Relaxed structures: Sr3MgN

In Sr3MgN, every Sr atom was replaced by Ca or Ba. Each began in the structure of Sr3MgN, and the atoms and the lattice relaxed within its symmetry.

Sr3MgN (Pm-3m), relaxed in PBEsol (our DFT code):
{"group": "Pm-3m", "cell": {"a": 5.293}, "sites": [["Mg", "1a", 0, 0, 0], ["N", "1b", 0.5, 0.5, 0.5], ["Sr", "3c", 0, 0.5, 0.5]]}

Sr3MgN (Pm-3m), relaxed in SOGGA (VASP):
{"group": "Pm-3m", "cell": {"a": 5.296}, "sites": [["Mg", "1a", 0, 0, 0], ["N", "1b", 0.5, 0.5, 0.5], ["Sr", "3c", 0, 0.5, 0.5]]}

Sr3MgN (Pm-3m), relaxed in WC (GPAW):
{"group": "Pm-3m", "cell": {"a": 5.305}, "sites": [["Mg", "1a", 0, 0, 0], ["N", "1b", 0.5, 0.5, 0.5], ["Sr", "3c", 0, 0.5, 0.5]]}

Sr3MgN (Pm-3m), relaxed in r2SCAN+D3(BJ) (VASP):
{"group": "Pm-3m", "cell": {"a": 5.335}, "sites": [["Mg", "1a", 0, 0, 0], ["N", "1b", 0.5, 0.5, 0.5], ["Sr", "3c", 0, 0.5, 0.5]]}

Sr3MgN (Pm-3m), relaxed in HSE06 (our DFT code):
{"group": "Pm-3m", "cell": {"a": 5.361}, "sites": [["Mg", "1a", 0, 0, 0], ["N", "1b", 0.5, 0.5, 0.5], ["Sr", "3c", 0, 0.5, 0.5]]}

Sr3MgN (Pm-3m), relaxed in HSE12+SOC (our DFT code):
{"group": "Pm-3m", "cell": {"a": 5.357}, "sites": [["Mg", "1a", 0, 0, 0], ["N", "1b", 0.5, 0.5, 0.5], ["Sr", "3c", 0, 0.5, 0.5]]}

Sr3MgN (Pm-3m), relaxed in optB88-vdW (CP2K):
{"group": "Pm-3m", "cell": {"a": 5.343}, "sites": [["Mg", "1a", 0, 0, 0], ["N", "1b", 0.5, 0.5, 0.5], ["Sr", "3c", 0, 0.5, 0.5]]}

Ca3MgN (Pm-3m), relaxed in SOGGA (VASP):
{"group": "Pm-3m", "cell": {"a": 4.955}, "sites": [["Ca", "3c", 0, 0.5, 0.5], ["Mg", "1a", 0, 0, 0], ["N", "1b", 0.5, 0.5, 0.5]]}

Ca3MgN (Pm-3m), relaxed in WC (GPAW):
{"group": "Pm-3m", "cell": {"a": 4.96}, "sites": [["Ca", "3c", 0, 0.5, 0.5], ["Mg", "1a", 0, 0, 0], ["N", "1b", 0.5, 0.5, 0.5]]}

Ca3MgN (Pm-3m), relaxed in r2SCAN+D3(BJ) (VASP):
{"group": "Pm-3m", "cell": {"a": 4.975}, "sites": [["Ca", "3c", 0, 0.5, 0.5], ["Mg", "1a", 0, 0, 0], ["N", "1b", 0.5, 0.5, 0.5]]}

Ca3MgN (Pm-3m), relaxed in HSE12+SOC (our DFT code):
{"group": "Pm-3m", "cell": {"a": 5.005}, "sites": [["Ca", "3c", 0, 0.5, 0.5], ["Mg", "1a", 0, 0, 0], ["N", "1b", 0.5, 0.5, 0.5]]}

Ca3MgN (Pm-3m), relaxed in optB88-vdW (CP2K):
{"group": "Pm-3m", "cell": {"a": 4.977}, "sites": [["Ca", "3c", 0, 0.5, 0.5], ["Mg", "1a", 0, 0, 0], ["N", "1b", 0.5, 0.5, 0.5]]}

Ba3MgN (Pm-3m), unstable to distortion according to a learned potential, relaxed in PBEsol (our DFT code):
{"group": "Pm-3m", "cell": {"a": 5.575}, "sites": [["Ba", "3c", 0, 0.5, 0.5], ["Mg", "1a", 0, 0, 0], ["N", "1b", 0.5, 0.5, 0.5]]}

Ba3MgN (Pm-3m), unstable to distortion according to a learned potential, relaxed in WC (GPAW):
{"group": "Pm-3m", "cell": {"a": 5.606}, "sites": [["Ba", "3c", 0, 0.5, 0.5], ["Mg", "1a", 0, 0, 0], ["N", "1b", 0.5, 0.5, 0.5]]}

Ba3MgN (Pm-3m), unstable to distortion according to a learned potential, relaxed in r2SCAN+D3(BJ) (VASP):
{"group": "Pm-3m", "cell": {"a": 5.638}, "sites": [["Ba", "3c", 0, 0.5, 0.5], ["Mg", "1a", 0, 0, 0], ["N", "1b", 0.5, 0.5, 0.5]]}

Ba3MgN (Pm-3m), unstable to distortion according to a learned potential, relaxed in HSE06 (our DFT code):
{"group": "Pm-3m", "cell": {"a": 5.674}, "sites": [["Ba", "3c", 0, 0.5, 0.5], ["Mg", "1a", 0, 0, 0], ["N", "1b", 0.5, 0.5, 0.5]]}

Ba3MgN (Pm-3m), unstable to distortion according to a learned potential, relaxed in HSE12+SOC (our DFT code):
{"group": "Pm-3m", "cell": {"a": 5.671}, "sites": [["Ba", "3c", 0, 0.5, 0.5], ["Mg", "1a", 0, 0, 0], ["N", "1b", 0.5, 0.5, 0.5]]}

Ba3MgN (Pm-3m), unstable to distortion according to a learned potential, relaxed in optB88-vdW (CP2K):
{"group": "Pm-3m", "cell": {"a": 5.672}, "sites": [["Ba", "3c", 0, 0.5, 0.5], ["Mg", "1a", 0, 0, 0], ["N", "1b", 0.5, 0.5, 0.5]]}

Ca3MgN (Pm-3m), held on the lattice of Sr3MgN, relaxed in r2SCAN (our DFT code):
{"group": "Pm-3m", "cell": {"a": 5.36}, "sites": [["Ca", "3c", 0, 0.5, 0.5], ["Mg", "1a", 0, 0, 0], ["N", "1b", 0.5, 0.5, 0.5]]}

Ca3MgN (Pm-3m), held on the lattice of Sr3MgN, relaxed in PBEsol (our DFT code):
{"group": "Pm-3m", "cell": {"a": 5.293}, "sites": [["Ca", "3c", 0, 0.5, 0.5], ["Mg", "1a", 0, 0, 0], ["N", "1b", 0.5, 0.5, 0.5]]}

Ca3MgN (Pm-3m), held on the lattice of Sr3MgN, relaxed in WC (GPAW):
{"group": "Pm-3m", "cell": {"a": 5.305}, "sites": [["Ca", "3c", 0, 0.5, 0.5], ["Mg", "1a", 0, 0, 0], ["N", "1b", 0.5, 0.5, 0.5]]}

Ca3MgN (Pm-3m), held on the lattice of Sr3MgN, relaxed in r2SCAN+D3(BJ) (VASP):
{"group": "Pm-3m", "cell": {"a": 5.335}, "sites": [["Ca", "3c", 0, 0.5, 0.5], ["Mg", "1a", 0, 0, 0], ["N", "1b", 0.5, 0.5, 0.5]]}

Ca3MgN (Pm-3m), held on the lattice of Sr3MgN, relaxed in HSE06 (our DFT code):
{"group": "Pm-3m", "cell": {"a": 5.361}, "sites": [["Ca", "3c", 0, 0.5, 0.5], ["Mg", "1a", 0, 0, 0], ["N", "1b", 0.5, 0.5, 0.5]]}

Ca3MgN (Pm-3m), held on the lattice of Sr3MgN, relaxed in HSE12+SOC (our DFT code):
{"group": "Pm-3m", "cell": {"a": 5.357}, "sites": [["Ca", "3c", 0, 0.5, 0.5], ["Mg", "1a", 0, 0, 0], ["N", "1b", 0.5, 0.5, 0.5]]}

Ca3MgN (Pm-3m), held on the lattice of Sr3MgN, relaxed in optB88-vdW (CP2K):
{"group": "Pm-3m", "cell": {"a": 5.343}, "sites": [["Ca", "3c", 0, 0.5, 0.5], ["Mg", "1a", 0, 0, 0], ["N", "1b", 0.5, 0.5, 0.5]]}
